Relaxed structures: Hg3AsS4Br

In Hg3AsS4Br, one Hg atom in 12 was replaced by In, Au or Tl. All runs used one cell of 36 atoms, in which the atoms and the lattice relaxed.

Hg3AsS4Br (P63mc), relaxed in r2SCAN:
{"group": "P6_3mc", "cell": {"a": 7.505, "c": 9.627}, "sites": [["As", "2a", 0, 0, 0.0136], ["Br", "2b", "1/3", "2/3", 0.7182], ["Hg", "6c", 0.0081, 0.504, 0.0008], ["S", "2b", "1/3", "2/3", 0.1335], ["S", "6c", 0.1492, 0.2984, 0.3882]]}

Hg3AsS4Br (P63mc), relaxed in r2SCAN+D4:
{"group": "P6_3mc", "cell": {"a": 7.486, "c": 9.386}, "sites": [["As", "2a", 0, 0, 0.0154], ["Br", "2b", "1/3", "2/3", 0.7211], ["Hg", "6c", 0.0086, 0.5043, 0.0003], ["S", "2b", "1/3", "2/3", 0.1374], ["S", "6c", 0.1489, 0.2978, 0.3858]]}

In substituting for Hg in Hg3AsS4Br (P63mc), 1 in 12, spin-polarized, relaxed in r2SCAN:
36
Lattice="7.5282 0.0671 -0.0445 -3.706 6.5531 0.0445 -0.1147 0.0662 19.0446" pbc="T T T"
Hg -1.775 3.287 0.031
Hg 0.088 6.514 0.031
As -3.678 6.537 0.23
S 0.101 4.355 1.26
Br 3.546 2.366 1.918
S -0.083 1.997 3.69
S -2.097 5.624 3.726
S 2.051 5.694 3.69
Hg 1.843 3.349 4.732
Hg 3.672 0.132 4.779
As 7.451 0.111 4.836
Hg 5.544 3.374 4.779
S 3.696 2.28 6.001
Br -0.042 4.438 6.856
S 1.623 1.021 8.465
S 5.786 1.073 8.457
S 3.75 4.704 8.465
Hg 1.83 3.357 9.502
Hg -1.836 3.334 9.551
Hg 0.016 6.543 9.551
As -3.752 6.579 9.72
S -0.002 4.414 10.821
Br 3.737 2.256 11.652
S -0.036 1.969 13.254
S -2.068 5.607 13.327
S 2.099 5.667 13.254
Hg 3.723 0.164 14.227
Hg 1.915 3.308 14.197
Hg 5.542 3.315 14.227
As -3.757 6.583 14.518
S 3.729 2.261 15.563
Br 0.133 4.337 16.549
S 1.553 0.999 17.956
S 5.747 1.096 17.999
S 3.734 4.776 17.956
In 1.769 3.392 18.825

In substituting for Hg in Hg3AsS4Br (P63mc), 1 in 12, spin-polarized, relaxed in PBEsol:
36
Lattice="7.4634 0.0594 -0.0298 -3.6803 6.4932 0.0298 -0.0802 0.0463 18.386" pbc="T T T"
Hg -1.773 3.258 0.025
Hg 0.075 6.459 0.025
As -3.668 6.486 0.255
S 0.067 4.33 1.282
Br 3.55 2.319 1.892
S -0.058 1.977 3.518
S -2.061 5.558 3.543
S 2.042 5.614 3.518
Hg 3.661 0.114 4.607
Hg 1.846 3.302 4.583
Hg 5.515 3.325 4.607
As 7.404 0.094 4.704
S 3.687 2.24 5.846
Br -0.032 4.387 6.628
S 1.637 1.004 8.135
S 5.752 1.047 8.131
S 3.732 4.633 8.135
Hg -1.808 3.291 9.21
Hg 1.827 3.314 9.174
Hg 0.029 6.473 9.21
As -3.707 6.508 9.394
S 0.009 4.363 10.491
Br 3.725 2.218 11.265
S -0.017 1.948 12.763
S -2.033 5.542 12.825
S 2.087 5.593 12.763
Hg 3.708 0.144 13.749
Hg 1.919 3.261 13.717
Hg 5.513 3.269 13.749
As -3.715 6.513 14.038
S 3.713 2.225 15.094
Br 0.123 4.297 15.967
S 1.568 0.964 17.306
S 5.718 1.067 17.348
S 3.732 4.713 17.306
In 1.775 3.344 18.197

In substituting for Hg in Hg3AsS4Br (P63mc), 1 in 12, spin-polarized, relaxed in r2SCAN+D4:
36
Lattice="7.505 0.0689 -0.0379 -3.6928 6.534 0.0379 -0.1001 0.0578 18.5908" pbc="T T T"
Hg -1.763 3.273 0.033
Hg 0.096 6.493 0.033
As -3.666 6.518 0.248
S 0.102 4.343 1.27
Br 3.555 2.35 1.915
S -0.075 1.983 3.577
S -2.084 5.605 3.605
S 2.057 5.676 3.577
Hg 1.841 3.339 4.627
Hg 3.665 0.137 4.655
As 7.435 0.109 4.74
Hg 5.526 3.361 4.655
S 3.692 2.27 5.892
Br -0.039 4.425 6.708
S 1.622 1.013 8.235
S 5.778 1.066 8.229
S 3.745 4.692 8.235
Hg -1.821 3.321 9.316
Hg 1.83 3.345 9.272
Hg 0.025 6.519 9.316
As -3.732 6.557 9.49
S 0.005 4.399 10.594
Br 3.733 2.247 11.384
S -0.03 1.956 12.913
S 2.103 5.651 12.913
S -2.055 5.588 12.985
Hg 1.922 3.292 13.844
Hg 3.717 0.156 13.903
Hg 5.535 3.306 13.903
As -3.739 6.56 14.18
S 3.72 2.254 15.236
Br 0.124 4.331 16.146
S 1.562 0.985 17.519
S 3.74 4.758 17.519
S 5.75 1.082 17.556
In 1.786 3.37 18.39

Au substituting for Hg in Hg3AsS4Br (P63mc), 1 in 12, relaxed in r2SCAN:
36
Lattice="7.4985 -0.0519 0.0532 -3.7942 6.468 -0.0532 0.1383 -0.0798 19.3773" pbc="T T T"
Hg -1.932 3.321 0.063
Hg -0.138 6.428 0.063
As 7.391 0.01 0.21
S 0.01 4.272 1.265
Br 3.932 2.007 2.225
S 0.117 1.87 3.748
S -1.997 5.43 3.713
S 2.144 5.38 3.748
Hg 3.876 -0.046 4.876
Hg 2.043 3.098 4.869
Hg 5.682 3.082 4.876
As -3.683 6.404 4.898
S 3.848 2.056 6.178
Br 0.074 4.235 6.935
S 1.763 0.909 8.599
S 5.905 0.868 8.615
S 3.798 4.435 8.599
Hg -1.789 3.219 9.656
Hg 1.865 3.2 9.703
Hg 0.022 6.356 9.656
As 0.071 -0.041 9.794
S 0.033 4.258 10.959
Br 3.798 2.085 11.795
S 0.056 1.901 13.422
S 2.086 5.417 13.422
S -2.056 5.464 13.36
Hg 3.807 -0.018 14.553
Hg 1.967 3.142 14.567
Hg 5.624 3.128 14.553
As 7.561 -0.088 14.672
S 3.792 2.088 15.841
Br -0.03 4.295 16.573
S 5.903 0.87 18.34
S 1.783 0.971 18.389
S 3.755 4.386 18.389
Au 1.822 3.226 19.28

Au substituting for Hg in Hg3AsS4Br (P63mc), 1 in 12, relaxed in PBEsol:
36
Lattice="7.4354 -0.0505 0.0395 -3.7614 6.414 -0.0395 0.1068 -0.0617 18.6801" pbc="T T T"
Hg -1.899 3.282 0.055
Hg -0.117 6.367 0.055
As 7.346 0.001 0.233
S 0.017 4.233 1.283
Br 3.872 2.007 2.159
S -1.989 5.391 3.548
S 0.098 1.87 3.575
S 2.103 5.344 3.575
Hg 3.827 -0.033 4.691
Hg 2.01 3.082 4.685
Hg 5.616 3.066 4.691
As -3.666 6.359 4.761
S 3.801 2.048 6.006
Br 0.065 4.205 6.711
S 1.735 0.915 8.252
S 5.829 0.877 8.261
S 3.749 4.404 8.252
Hg -1.79 3.202 9.315
Hg 0.006 6.312 9.315
Hg 1.834 3.183 9.356
As 7.488 -0.081 9.511
S 0.018 4.232 10.626
Br 3.745 2.08 11.394
S -2.051 5.427 12.845
S 0.035 1.905 12.904
S 2.042 5.381 12.904
Hg 3.754 -0.005 14.02
Hg 5.555 3.115 14.02
Hg 1.927 3.13 14.051
As 7.48 -0.076 14.157
S 3.743 2.081 15.321
Br -0.041 4.266 16.006
S 5.829 0.877 17.641
S 1.751 0.984 17.701
S 3.697 4.355 17.701
Au 1.787 3.21 18.603

Au substituting for Hg in Hg3AsS4Br (P63mc), 1 in 12, relaxed in r2SCAN+D4:
36
Lattice="7.4826 -0.0536 0.0431 -3.7877 6.4534 -0.0431 0.1158 -0.0669 18.8535" pbc="T T T"
Hg -1.911 3.313 0.041
Hg -0.13 6.398 0.041
As 7.385 0.003 0.215
S 0.014 4.258 1.271
Br 3.895 2.018 2.172
S 0.104 1.867 3.62
S -2.012 5.428 3.591
S 2.13 5.376 3.62
Hg 3.858 -0.038 4.731
Hg 2.033 3.093 4.721
Hg 5.656 3.077 4.731
As -3.688 6.396 4.789
S 3.83 2.055 6.042
Br 0.065 4.229 6.779
S 1.74 0.913 8.345
S 3.775 4.436 8.345
S 5.883 0.87 8.356
Hg -1.796 3.221 9.396
Hg 1.844 3.202 9.443
Hg 0.007 6.344 9.396
As 0.058 -0.034 9.551
S 0.02 4.255 10.708
Br 3.775 2.087 11.511
S 0.042 1.9 13.046
S 2.07 5.414 13.046
S -2.074 5.464 12.981
Hg 3.783 -0.006 14.149
Hg 5.591 3.126 14.149
Hg 1.949 3.141 14.188
As 7.533 -0.083 14.292
S 3.774 2.088 15.453
Br -0.05 4.295 16.164
S 5.88 0.872 17.809
S 1.756 0.975 17.865
S 3.729 4.392 17.865
Au 1.81 3.222 18.773

Tl substituting for Hg in Hg3AsS4Br (P63mc), 1 in 12, spin-polarized, relaxed in r2SCAN:
36
Lattice="7.527 0.0231 -0.0306 -3.7435 6.5301 0.0306 -0.0784 0.0453 19.2275" pbc="T T T"
As -3.639 6.47 0.044
Tl 1.897 3.273 0.094
S -0.227 4.5 1.38
Br 3.821 2.163 2.116
S -0.069 1.996 3.786
S -2.16 5.616 3.813
S 2.02 5.615 3.786
Hg 3.674 0.113 4.813
Hg 5.523 3.315 4.813
Hg 1.845 3.303 4.878
As 7.433 0.077 4.967
S 3.709 2.227 6.098
Br -0.047 4.396 6.947
S 5.792 1.025 8.545
S 1.631 1.007 8.557
S 3.728 4.637 8.557
Hg -1.866 3.317 9.646
Hg 1.806 3.326 9.622
Hg -0.022 6.511 9.646
As 7.482 0.049 9.737
S -0.028 4.385 10.908
Br 3.732 2.214 11.706
S -0.026 1.965 13.348
S 2.069 5.593 13.348
S -2.094 5.578 13.389
Hg 3.736 0.082 14.399
Hg 1.903 3.27 14.408
Hg 5.581 3.276 14.399
As -3.781 6.552 14.59
S 3.75 2.204 15.665
Br 0.039 4.347 16.537
S 1.641 0.905 17.978
S 3.82 4.68 17.978
S 5.793 1.024 18.089
Hg -1.84 3.282 19.179
Hg 0.021 6.506 19.179

Tl substituting for Hg in Hg3AsS4Br (P63mc), 1 in 12, spin-polarized, relaxed in PBEsol:
36
Lattice="7.464 0.0219 -0.0297 -3.713 6.475 0.0297 -0.0782 0.0451 18.54" pbc="T T T"
Tl 1.849 3.264 0.029
As -3.619 6.421 0.076
S -0.213 4.454 1.399
Br 3.779 2.149 2.049
S -0.06 1.978 3.614
S -2.123 5.557 3.631
S 2.008 5.56 3.614
Hg 3.653 0.103 4.64
Hg 5.488 3.282 4.64
Hg 1.841 3.269 4.689
As 7.383 0.069 4.819
S 3.685 2.204 5.927
Br -0.044 4.357 6.717
S 1.627 1.001 8.214
S 5.74 1.017 8.201
S 3.697 4.587 8.214
Hg -1.85 3.287 9.3
Hg 1.79 3.298 9.277
Hg -0.021 6.455 9.3
As 7.422 0.046 9.415
S -0.027 4.347 10.573
Br 3.704 2.193 11.31
S -0.028 1.956 12.842
S 2.043 5.543 12.842
S -2.075 5.529 12.885
Hg 3.704 0.082 13.888
Hg 1.886 3.242 13.895
Hg 5.532 3.248 13.888
As -3.752 6.498 14.11
S 3.715 2.186 15.165
Br 0.033 4.312 15.97
S 1.63 0.887 17.29
S 3.798 4.642 17.29
S 5.729 1.023 17.423
Hg -1.853 3.266 18.524
Hg -0.004 6.469 18.524

Tl substituting for Hg in Hg3AsS4Br (P63mc), 1 in 12, spin-polarized, relaxed in r2SCAN+D4:
36
Lattice="7.5095 0.0215 -0.0258 -3.7361 6.5141 0.0258 -0.068 0.0393 18.7566" pbc="T T T"
Tl 1.877 3.274 0.088
As -3.634 6.455 0.059
S -0.231 4.491 1.385
Br 3.816 2.154 2.094
S -0.061 1.982 3.665
S -2.151 5.599 3.697
S 2.027 5.598 3.665
Hg 3.675 0.105 4.698
Hg 1.86 3.283 4.738
Hg 5.52 3.3 4.698
As 7.421 0.073 4.864
S 3.707 2.217 5.984
Br -0.042 4.382 6.798
S 1.629 0.999 8.327
S 5.788 1.015 8.319
S 3.723 4.626 8.327
Hg -1.856 3.309 9.405
Hg 1.801 3.317 9.383
Hg -0.02 6.489 9.405
As 7.469 0.045 9.52
S -0.026 4.372 10.678
Br 3.726 2.206 11.447
S -0.021 1.953 12.994
S -2.089 5.563 13.036
S 2.071 5.578 12.994
Hg 3.733 0.081 14.043
Hg 1.909 3.255 14.044
Hg 5.57 3.262 14.043
As -3.77 6.534 14.242
S 3.744 2.195 15.317
Br 0.047 4.33 16.155
S 1.643 0.897 17.519
S 3.818 4.665 17.519
S 5.794 1.012 17.631
Hg -1.833 3.269 18.711
Hg 0.025 6.489 18.711
